Computed properties of Ga4As2NSb (Pm)

This crystal was modelled from In4As3Sb (Pmm2; itself made from InAs by substitution) by replacing 33.3% of the As by N in an ordered pattern, then replacing In by Ga.

We optimised the atoms and lattice with plane-wave PBE in VASP, keeping the symmetry. For comparison we relaxed it with the machine-learned potential PET-OMat-S.

Computing times, on virtual CPUs of a shared server
Method | k-points | One run
PBE (VASP) | 9×5×7 | 4 min on 2 CPUs
LAK (VASP) | 9×5×7 | 4.7 min on 8 CPUs
PET-OMat-S | n/a | under 1 s on 1 CPU
One run is the wall time to compute the 8-atom cell from scratch, at fixed geometry with those k-points, plus any analysis of its bands, orbitals and charges, which differs between methods.

The density of states is a broadened average over interpolated bands, and can be 20% or more from the value at the Fermi level itself.

data_Ga4As2NSb
_symmetry_space_group_name_H-M 'Pm'
_symmetry_Int_Tables_number 6
_cell_length_a 5.526
_cell_length_b 3.925
_cell_length_c 7.976
_cell_angle_alpha 90
_cell_angle_beta 90.41
_cell_angle_gamma 90
loop_
_atom_site_label
_atom_site_fract_x
_atom_site_fract_y
_atom_site_fract_z
N1 0.9941 0 0.238
As1 0.9951 0 0.7532
As2 0.4986 0.5 0.0246
Ga1 0.1754 0.5 0.2396
Ga2 0.8076 0 0.4526
Ga3 0.2633 0.5 0.7678
Ga4 0.7695 0 0.0381
Sb1 0.4965 0.5 0.4862

Method | Formation energy (eV/atom) | Volume per atom (Å³) | Bulk modulus (GPa) | Density of states at E_F (states/eV per atom)
PBE | −0.115 | 21.63 | n/a | 0.10
PET-OMat-S | −0.125 | 21.57 | 63 | n/a

It has no band gap in PBE.

At 0 K, PET-OMat-S finds no imaginary vibration in a supercell of 32 atoms.